Relaxed structures: PtAl

In PtAl, every Pt atom was replaced by Co, Ni or Ru. Each began in the structure of PtAl, and the atoms and the lattice relaxed within its symmetry.

PtAl (P213), relaxed in vdW-DF3-opt1 (Quantum ESPRESSO):
{"group": "P2_13", "cell": {"a": 4.894}, "sites": [["Al", "4a", 0.0938, 0.5938, 0.9062], ["Pt", "4a", 0.0944, 0.0944, 0.0944]]}

PtAl (P213), relaxed in rev-vdW-DF2 (CP2K):
{"group": "P2_13", "cell": {"a": 4.903}, "sites": [["Al", "4a", 0.0936, 0.5936, 0.9064], ["Pt", "4a", 0.0944, 0.0944, 0.0944]]}

CoAl (P213), relaxed in r2SCAN+SOC (our DFT code):
{"group": "P2_13", "cell": {"a": 4.549}, "sites": [["Al", "4a", 0.0939, 0.5939, 0.9061], ["Co", "4a", 0.107, 0.107, 0.107]]}

CoAl (P213), relaxed in HISS (our DFT code):
{"group": "P2_13", "cell": {"a": 4.508}, "sites": [["Al", "4a", 0.0928, 0.5928, 0.9072], ["Co", "4a", 0.1093, 0.1093, 0.1093]]}

NiAl (P213), relaxed in r2SCAN+SOC (our DFT code):
{"group": "P2_13", "cell": {"a": 4.578}, "sites": [["Al", "4a", 0.0946, 0.5946, 0.9054], ["Ni", "4a", 0.1041, 0.1041, 0.1041]]}

NiAl (P213), relaxed in HISS (our DFT code):
{"group": "P2_13", "cell": {"a": 4.556}, "sites": [["Al", "4a", 0.093, 0.593, 0.907], ["Ni", "4a", 0.1048, 0.1048, 0.1048]]}

NiAl (P213), relaxed in HSE06 (our DFT code):
{"group": "P2_13", "cell": {"a": 4.578}, "sites": [["Al", "4a", 0.0934, 0.5934, 0.9066], ["Ni", "4a", 0.1047, 0.1047, 0.1047]]}

RuAl (P213), relaxed in r2SCAN (our DFT code):
{"group": "P2_13", "cell": {"a": 4.799}, "sites": [["Al", "4a", 0.0972, 0.5972, 0.9028], ["Ru", "4a", 0.108, 0.108, 0.108]]}

RuAl (P213), relaxed in vdW-DF3-opt1 (Quantum ESPRESSO):
{"group": "P2_13", "cell": {"a": 4.811}, "sites": [["Al", "4a", 0.0969, 0.5969, 0.9031], ["Ru", "4a", 0.1078, 0.1078, 0.1078]]}

RuAl (P213), relaxed in r2SCAN+SOC (our DFT code):
{"group": "P2_13", "cell": {"a": 4.8}, "sites": [["Al", "4a", 0.0972, 0.5972, 0.9028], ["Ru", "4a", 0.108, 0.108, 0.108]]}

RuAl (P213), relaxed in HISS (our DFT code):
{"group": "P2_13", "cell": {"a": 4.764}, "sites": [["Al", "4a", 0.0972, 0.5972, 0.9028], ["Ru", "4a", 0.109, 0.109, 0.109]]}

RuAl (P213), relaxed in HSE06 (our DFT code):
{"group": "P2_13", "cell": {"a": 4.781}, "sites": [["Al", "4a", 0.0971, 0.5971, 0.9029], ["Ru", "4a", 0.1087, 0.1087, 0.1087]]}

RuAl (P213), relaxed in rev-vdW-DF2 (CP2K):
{"group": "P2_13", "cell": {"a": 4.821}, "sites": [["Al", "4a", 0.0968, 0.5968, 0.9032], ["Ru", "4a", 0.1081, 0.1081, 0.1081]]}

RuAl (P213), held on the lattice of PtAl, relaxed in r2SCAN (our DFT code):
{"group": "P2_13", "cell": {"a": 4.879}, "sites": [["Al", "4a", 0.0969, 0.5969, 0.9031], ["Ru", "4a", 0.1093, 0.1093, 0.1093]]}

RuAl (P213), held on the lattice of PtAl, relaxed in LDA (GPAW):
{"group": "P2_13", "cell": {"a": 4.838}, "sites": [["Al", "4a", 0.0966, 0.5966, 0.9034], ["Ru", "4a", 0.1091, 0.1091, 0.1091]]}

RuAl (P213), held on the lattice of PtAl, relaxed in r2SCAN+SOC (our DFT code):
{"group": "P2_13", "cell": {"a": 4.874}, "sites": [["Al", "4a", 0.0969, 0.5969, 0.9031], ["Ru", "4a", 0.1092, 0.1092, 0.1092]]}

RuAl (P213), held on the lattice of PtAl, relaxed in HISS (our DFT code):
{"group": "P2_13", "cell": {"a": 4.856}, "sites": [["Al", "4a", 0.0969, 0.5969, 0.9031], ["Ru", "4a", 0.1105, 0.1105, 0.1105]]}

RuAl (P213), held on the lattice of PtAl, relaxed in HSE06 (our DFT code):
{"group": "P2_13", "cell": {"a": 4.871}, "sites": [["Al", "4a", 0.0969, 0.5968, 0.9032], ["Ru", "4a", 0.1103, 0.1103, 0.1103]]}
